Computed properties of Mn2Co4In3Ga3 (I4/mmm)

Mn2Co4In3Ga3 was built from MnCo2Ga3 (P4/mmm) by replacing 50% of the Ga by In in an ordered pattern.

Our DFT code relaxed the cell in PBEsol, with our DFT code's soft PAW datasets, plane waves to 420 eV, Gaussian smearing of 0.1 eV. A copy was also relaxed with the hybrid HSE06 (our DFT code) and the machine-learned potential SevenNet-l3i5.

Computing times, on virtual CPUs of a shared AMD EPYC server
Method | k-points | One run
PBEsol (our DFT code) | 8×8×8 | 2.4 min on 1 CPU
r2SCAN (our DFT code) | 8×8×8 | 1.7 min on 2 CPUs
HSEsol (our DFT code) | 8×8×8 | 4.3 min on 16 CPUs
HSE06 (our DFT code) | 8×8×8 | 3.7 min on 16 CPUs
SevenNet-l3i5 | n/a | under 1 s on 1 CPU
PBEsol+DMFT (w2dynamics) | 8×8×8 | not given
One run is the wall time to compute the 12-atom cell from scratch, at fixed geometry with those k-points, plus any analysis of its bands, orbitals and charges, which differs between methods. DMFT's k-points and times are for primitive cells, which can have fewer atoms, and one run covers its bands and all the iterations of its loop.

The formation energy's elemental references include antiferromagnetic fcc Mn. HSE06 tends to make a metal's bands too wide and its moments too large, so a GGA is often nearer to measurement. The spins were started parallel, and another order may lie lower.

The crystal is tetragonal (I4/mmm). Its primitive cell in extended XYZ format, in Å:
12
Lattice="0 4.0796 0 0 0 -4.0796 -9.7988 -2.0398 2.0398" pbc="T T T"
Mn 0 0 0
Mn 0 2.04 -2.04
Co -3.348 0 0
Co -3.348 2.04 -2.04
Co -6.451 0 0
Co -6.451 2.04 -2.04
In -4.899 0 -2.04
In -1.758 2.04 0
In -8.04 2.04 0
Ga -4.899 2.04 0
Ga -1.807 0 -2.04
Ga -7.992 0 -2.04

Property | Method and value
Formation energy (eV/atom) | PBEsol gives 0.007, SevenNet-l3i5 gives 0.006
Spin moment per atom (μB) | PBEsol gives 0.42, HSE06 gives 1.23
Volume per atom (Å³) | PBEsol gives 13.59, SevenNet-l3i5 gives 14.62
Bulk modulus (GPa) | PBEsol gives 138, SevenNet-l3i5 gives 104

It has no band gap in PBEsol, and the states at the Fermi level are mainly Co d and Mn d. It has none in HSEsol or HSE06 either. r2SCAN-L in the program VASP has no result, as it failed a test of convergence. Dynamical mean-field theory (PBEsol+DMFT in w2dynamics; U = 7.3 eV and J = 0.88 eV on Co d; U = 6 eV and J = 0.76 eV on Mn d) describes the paramagnet at 600 K. Such results depend on U and J. The paramagnet is a bad metal, in which d electrons of Mn scatter too strongly to form quasiparticles, so it has no mass enhancement. It has unscreened d moments of up to 2.9 μB.

At 0 K, PBEsol finds no imaginary vibration at the zone centre. Its PBEsol energy of mixing from MnCo2Ga3 and MnCo2In3 in the P4/mmm structure is +64 meV/atom.